HfCrSi (Pnma)

The starting structure is Materials Project mp-1102342.

VASP relaxed the atoms and the lattice in PBE, with PBE PAW potentials (Si, Cr_pv, Hf_pv), a 520 eV cutoff, Gaussian smearing of 0.1 eV and 4×8×4 k-points along the computed cell's own vectors. The spins are collinear and spin–orbit coupling is left out, so no moment has an orbital part. An atom's moment is the part within a sphere round it, so the atoms' moments needn't add up to the cell's.

Computing times, on virtual CPUs of a shared Intel Xeon server
Method | k-points | Work | Runs | Total CPU time
PBE (VASP) | 4×8×4 | 1 cell of 12 atoms, relaxed | 5 | 3.9 h
A total includes any relaxation, mostly from another method's geometry, and further runs for band edges, spin states, other properties or references, whose cells and meshes can differ.

The PBE formation energy is against the pure elements, each relaxed by the same method, and has no fitted corrections. In a test on known compounds, such values lay typically 0.05 eV per atom from measured enthalpies, and over 0.18 in one case of ten. It doesn't show whether the crystal is stable against other compounds.

The crystal is orthorhombic (Pnma). Its 12-atom cell in JSON:
{"lattice_angstrom": [[6.7109, 0.0, 0.0], [0.0, 3.452, 0.0], [0.0, 0.0, 7.8574]], "species": ["Si", "Si", "Si", "Si", "Cr", "Cr", "Cr", "Cr", "Hf", "Hf", "Hf", "Hf"], "fractional": [[0.2597, 0.25, 0.633], [0.7597, 0.25, 0.867], [0.7403, 0.75, 0.367], [0.2403, 0.75, 0.133], [0.1247, 0.25, 0.9404], [0.6247, 0.25, 0.5596], [0.8753, 0.75, 0.0596], [0.3753, 0.75, 0.4404], [0.0431, 0.25, 0.3308], [0.5431, 0.25, 0.1692], [0.9569, 0.75, 0.6692], [0.4569, 0.75, 0.8308]]}

Spin moments in μB, in the same order of atoms:
PBE: 0.00 0.00 0.00 0.00 0.00 0.00 0.00 0.00 0.00 0.00 0.00 0.00

Property | Method and value
Net spin moment of the 12-atom cell | PBE gives 0.00 μB
Formation energy | PBE gives −0.589 eV/atom
Volume | PBE gives 15.17 Å³ per atom

In PBE the state given has no atom with a moment of 0.1 μB or more, and no gap or one of under 0.1 eV. Its spins started with sizes of 3 μB on Cr. The crystal was first relaxed from a start with parallel spins, and two other patterns of signs were then tried at that geometry. Both ended with much the same moments as the first. An order that wasn't tried may lie lower. The relaxation kept the symmetry of the atoms and their starting spins. Any distortions of under 0.02 Å were then averaged out.